Relaxed structures: Co2FeAl

In Co2FeAl, one Al atom in 8 was replaced by Si, Ga or Ge. All runs used one cell of 32 atoms, in which the atoms and the lattice relaxed.

Si substituting for Al in Co2FeAl (Fm-3m), 1 in 8, spin-polarized, relaxed in r2SCAN:
{"group": "Fm-3m", "cell": {"a": 11.3}, "sites": [["Al", "4a", 0, 0, 0], ["Al", "24d", 0, 0.25, 0.25], ["Co", "32f", 0.1228, 0.1228, 0.3772], ["Co", "32f", 0.1254, 0.1254, 0.1254], ["Fe", "8c", 0.25, 0.25, 0.25], ["Fe", "24e", 0, 0, 0.2492], ["Si", "4b", 0, 0, 0.5]]}

Si substituting for Al in Co2FeAl (Fm-3m), 1 in 8, spin-polarized, relaxed in PBEsol:
{"group": "Fm-3m", "cell": {"a": 11.236}, "sites": [["Al", "4a", 0, 0, 0], ["Al", "24d", 0, 0.25, 0.25], ["Co", "32f", 0.1227, 0.1227, 0.3773], ["Co", "32f", 0.1254, 0.1254, 0.1254], ["Fe", "8c", 0.25, 0.25, 0.25], ["Fe", "24e", 0, 0, 0.249], ["Si", "4b", 0, 0, 0.5]]}

Si substituting for Al in Co2FeAl (Fm-3m), 1 in 8, spin-polarized, relaxed in r2SCAN+rVV10:
{"group": "Fm-3m", "cell": {"a": 11.271}, "sites": [["Al", "4a", 0, 0, 0], ["Al", "24d", 0, 0.25, 0.25], ["Co", "32f", 0.1229, 0.1229, 0.3771], ["Co", "32f", 0.1254, 0.1254, 0.1254], ["Fe", "8c", 0.25, 0.25, 0.25], ["Fe", "24e", 0, 0, 0.2492], ["Si", "4b", 0, 0, 0.5]]}

Ga substituting for Al in Co2FeAl (Fm-3m), 1 in 8, spin-polarized, relaxed in r2SCAN:
{"group": "Fm-3m", "cell": {"a": 11.321}, "sites": [["Al", "4a", 0, 0, 0], ["Al", "24d", 0, 0.25, 0.25], ["Co", "32f", 0.125, 0.125, 0.125], ["Co", "32f", 0.1252, 0.1252, 0.3748], ["Fe", "8c", 0.25, 0.25, 0.25], ["Fe", "24e", 0, 0, 0.2497], ["Ga", "4b", 0, 0, 0.5]]}

Ga substituting for Al in Co2FeAl (Fm-3m), 1 in 8, spin-polarized, relaxed in PBEsol:
{"group": "Fm-3m", "cell": {"a": 11.256}, "sites": [["Al", "4a", 0, 0, 0], ["Al", "24d", 0, 0.25, 0.25], ["Co", "32f", 0.125, 0.125, 0.125], ["Co", "32f", 0.1252, 0.1252, 0.3748], ["Fe", "8c", 0.25, 0.25, 0.25], ["Fe", "24e", 0, 0, 0.2497], ["Ga", "4b", 0, 0, 0.5]]}

Ga substituting for Al in Co2FeAl (Fm-3m), 1 in 8, spin-polarized, relaxed in r2SCAN+rVV10:
{"group": "Fm-3m", "cell": {"a": 11.29}, "sites": [["Al", "4a", 0, 0, 0], ["Al", "24d", 0, 0.25, 0.25], ["Co", "32f", 0.125, 0.125, 0.125], ["Co", "32f", 0.1252, 0.1252, 0.3748], ["Fe", "8c", 0.25, 0.25, 0.25], ["Fe", "24e", 0, 0, 0.2497], ["Ga", "4b", 0, 0, 0.5]]}

Ge substituting for Al in Co2FeAl (Fm-3m), 1 in 8, spin-polarized, relaxed in r2SCAN:
{"group": "Fm-3m", "cell": {"a": 11.326}, "sites": [["Al", "4a", 0, 0, 0], ["Al", "24d", 0, 0.25, 0.25], ["Co", "32f", 0.1244, 0.1244, 0.3756], ["Co", "32f", 0.1252, 0.1252, 0.1252], ["Fe", "8c", 0.25, 0.25, 0.25], ["Fe", "24e", 0, 0, 0.2485], ["Ge", "4b", 0, 0, 0.5]]}

Ge substituting for Al in Co2FeAl (Fm-3m), 1 in 8, spin-polarized, relaxed in PBEsol:
{"group": "Fm-3m", "cell": {"a": 11.261}, "sites": [["Al", "4a", 0, 0, 0], ["Al", "24d", 0, 0.25, 0.25], ["Co", "32f", 0.1243, 0.1243, 0.3757], ["Co", "32f", 0.1252, 0.1252, 0.1252], ["Fe", "8c", 0.25, 0.25, 0.25], ["Fe", "24e", 0, 0, 0.2483], ["Ge", "4b", 0, 0, 0.5]]}

Ge substituting for Al in Co2FeAl (Fm-3m), 1 in 8, spin-polarized, relaxed in r2SCAN+rVV10:
{"group": "Fm-3m", "cell": {"a": 11.296}, "sites": [["Al", "4a", 0, 0, 0], ["Al", "24d", 0, 0.25, 0.25], ["Co", "32f", 0.1244, 0.1244, 0.3756], ["Co", "32f", 0.1252, 0.1252, 0.1252], ["Fe", "8c", 0.25, 0.25, 0.25], ["Fe", "24e", 0, 0, 0.2485], ["Ge", "4b", 0, 0, 0.5]]}
